Relaxed structures: MgHg3Zn2S6

A uniaxial stress strained MgHg3Zn2S6 along [0001]. Positive strain is tensile. The atoms and the rest of the lattice relaxed, so that the only stress is the imposed one.

MgHg3Zn2S6 (P3m1), relaxed in PBEsol (VASP):
{"group": "P3m1", "cell": {"a": 3.996, "c": 19.797}, "sites": [["Hg", "1b", "1/3", "2/3", 0.0031], ["Hg", "1b", "1/3", "2/3", 0.5094], ["Hg", "1c", "2/3", "1/3", 0.3308], ["Mg", "1a", 0, 0, 0.8285], ["S", "1a", 0, 0, 0.2801], ["S", "1a", 0, 0, 0.9513], ["S", "1b", "1/3", "2/3", 0.1303], ["S", "1b", "1/3", "2/3", 0.6368], ["S", "1c", "2/3", "1/3", 0.4575], ["S", "1c", "2/3", "1/3", 0.788], ["Zn", "1a", 0, 0, 0.1634], ["Zn", "1c", "2/3", "1/3", 0.6709]]}

MgHg3Zn2S6 (P3m1), -0.75% uniaxial strain along [0001], relaxed in PBE (Quantum ESPRESSO):
{"group": "P3m1", "cell": {"a": 4.072, "c": 19.934}, "sites": [["Hg", "1b", "1/3", "2/3", 0.0014], ["Hg", "1b", "1/3", "2/3", 0.5092], ["Hg", "1c", "2/3", "1/3", 0.3303], ["Mg", "1a", 0, 0, 0.828], ["S", "1a", 0, 0, 0.2803], ["S", "1a", 0, 0, 0.9506], ["S", "1b", "1/3", "2/3", 0.1298], ["S", "1b", "1/3", "2/3", 0.6378], ["S", "1c", "2/3", "1/3", 0.4581], ["S", "1c", "2/3", "1/3", 0.7897], ["Zn", "1a", 0, 0, 0.1628], ["Zn", "1c", "2/3", "1/3", 0.6718]]}

MgHg3Zn2S6 (P3m1), -1.5% uniaxial strain along [0001], relaxed in PBE (Quantum ESPRESSO):
{"group": "P3m1", "cell": {"a": 4.081, "c": 19.783}, "sites": [["Hg", "1b", "1/3", "2/3", 0.001], ["Hg", "1b", "1/3", "2/3", 0.5088], ["Hg", "1c", "2/3", "1/3", 0.3298], ["Mg", "1a", 0, 0, 0.8276], ["S", "1a", 0, 0, 0.2807], ["S", "1a", 0, 0, 0.9509], ["S", "1b", "1/3", "2/3", 0.1302], ["S", "1b", "1/3", "2/3", 0.6382], ["S", "1c", "2/3", "1/3", 0.4584], ["S", "1c", "2/3", "1/3", 0.7902], ["Zn", "1a", 0, 0, 0.1626], ["Zn", "1c", "2/3", "1/3", 0.6717]]}

MgHg3Zn2S6 (P3m1), -2.25% uniaxial strain along [0001], relaxed in PBE (Quantum ESPRESSO):
{"group": "P3m1", "cell": {"a": 4.091, "c": 19.633}, "sites": [["Hg", "1b", "1/3", "2/3", 0.0005], ["Hg", "1b", "1/3", "2/3", 0.5084], ["Hg", "1c", "2/3", "1/3", 0.3292], ["Mg", "1a", 0, 0, 0.8273], ["S", "1a", 0, 0, 0.281], ["S", "1a", 0, 0, 0.9512], ["S", "1b", "1/3", "2/3", 0.1305], ["S", "1b", "1/3", "2/3", 0.6386], ["S", "1c", "2/3", "1/3", 0.4587], ["S", "1c", "2/3", "1/3", 0.7908], ["Zn", "1a", 0, 0, 0.1622], ["Zn", "1c", "2/3", "1/3", 0.6716]]}

MgHg3Zn2S6 (P3m1), -2.25% uniaxial strain along [0001], relaxed in PBEsol (VASP):
{"group": "P3m1", "cell": {"a": 4.027, "c": 19.356}, "sites": [["Hg", "1b", "1/3", "2/3", 0.0014], ["Hg", "1b", "1/3", "2/3", 0.5081], ["Hg", "1c", "2/3", "1/3", 0.3292], ["Mg", "1a", 0, 0, 0.8275], ["S", "1a", 0, 0, 0.2811], ["S", "1a", 0, 0, 0.9522], ["S", "1b", "1/3", "2/3", 0.1313], ["S", "1b", "1/3", "2/3", 0.6381], ["S", "1c", "2/3", "1/3", 0.4585], ["S", "1c", "2/3", "1/3", 0.7898], ["Zn", "1a", 0, 0, 0.1622], ["Zn", "1c", "2/3", "1/3", 0.6705]]}

MgHg3Zn2S6 (P3m1), -2.25% uniaxial strain along [0001], other dimensions held, relaxed in PBE (Quantum ESPRESSO):
{"group": "P3m1", "cell": {"a": 4.062, "c": 19.633}, "sites": [["Hg", "1b", "1/3", "2/3", 0.0009], ["Hg", "1b", "1/3", "2/3", 0.5089], ["Hg", "1c", "2/3", "1/3", 0.3297], ["Mg", "1a", 0, 0, 0.8274], ["S", "1a", 0, 0, 0.2806], ["S", "1a", 0, 0, 0.9508], ["S", "1b", "1/3", "2/3", 0.1304], ["S", "1b", "1/3", "2/3", 0.6386], ["S", "1c", "2/3", "1/3", 0.4585], ["S", "1c", "2/3", "1/3", 0.7905], ["Zn", "1a", 0, 0, 0.1621], ["Zn", "1c", "2/3", "1/3", 0.6716]]}
